Crystal record: ZrRu2Ge (P4/mmm)

This crystal was built from TiRu2Ge (P4/mmm) by replacing Ti by Zr.

How was it computed?
The geometry is from r2SCAN (VASP, 500 eV cutoff) under symmetry constraints. Single-point runs followed with RPA@r2SCAN (VASP).

Computing times, on virtual CPUs of a shared AMD EPYC server
Method | k-points | One run
r2SCAN (VASP) | 7×7×10 | not given
MS2 (GPAW) | 7×7×10 | 2 min on 2 CPUs
HSE06 (VASP) | 4×4×6 | not given
RPA@r2SCAN (VASP) | n/a | not given
One run is the wall time to compute the 4-atom cell from scratch, at fixed geometry with those k-points, plus any analysis of its bands, orbitals and charges, which differs between methods. The RPA's time for a cell covers about twenty starts of its program, on the primitive cell and several k-meshes, which count as one run.

The RPA's numerical error is about 5 meV per atom in a crystal with a clear gap and 15 in one without, or at times three times that, so it doesn't resolve smaller differences. The thermal expansion is from quasi-harmonic theory to first order, for the perfect crystal. Against 74 measured crystals, r2SCAN's mean coefficient was typically 10% off, and one time in ten 30% or more. PBEsol's was no worse, at 9% and 21%. The phonons were computed in supercells, with k-meshes of their own. The learned potential's expansion is only a rough guide: typically 10% off PBEsol's, and at times a third or more. Against 8 measured crystals, r2SCAN and PBEsol were typically about a fifth too low across the c axis, and a tenth off along it. The c axis is each cell's own axis of highest symmetry. A review of the runs doubts the thermal expansion coefficient across the c axis at 300 K from r2SCAN (VASP) and PBEsol (VASP), as the k-mesh, or the interpolation on it, may be too coarse.

Where are the atoms?
The crystal is tetragonal (P4/mmm). Its primitive cell in fractional coordinates:
a, b, c = 4.327, 4.327, 3.26 Å; α, β, γ = 90°, 90°, 90°
Zr 0 0 0
Ge 0.5 0.5 0
Ru 0 0.5 0.5
Ru 0.5 0 0.5

What is known of its stability?
At 0 K, r2SCAN finds no imaginary vibration at the zone centre.

What does the calculation predict?
Property | r2SCAN | RPA@r2SCAN
Formation energy (eV/atom) | −0.597 | −0.590
Volume per atom (Å³) | 15.26 | n/a
Mean linear thermal expansion coefficient at 300 K (10⁻⁶/K) | 7.96 | n/a
Thermal expansion coefficient across the c axis at 300 K (10⁻⁶/K) | 7.25 | n/a

It has no band gap in r2SCAN. The hybrid r2SCAN50 in the program VASP has no result, as it ends with partly filled bands, in which exact exchange at long range can trap a run.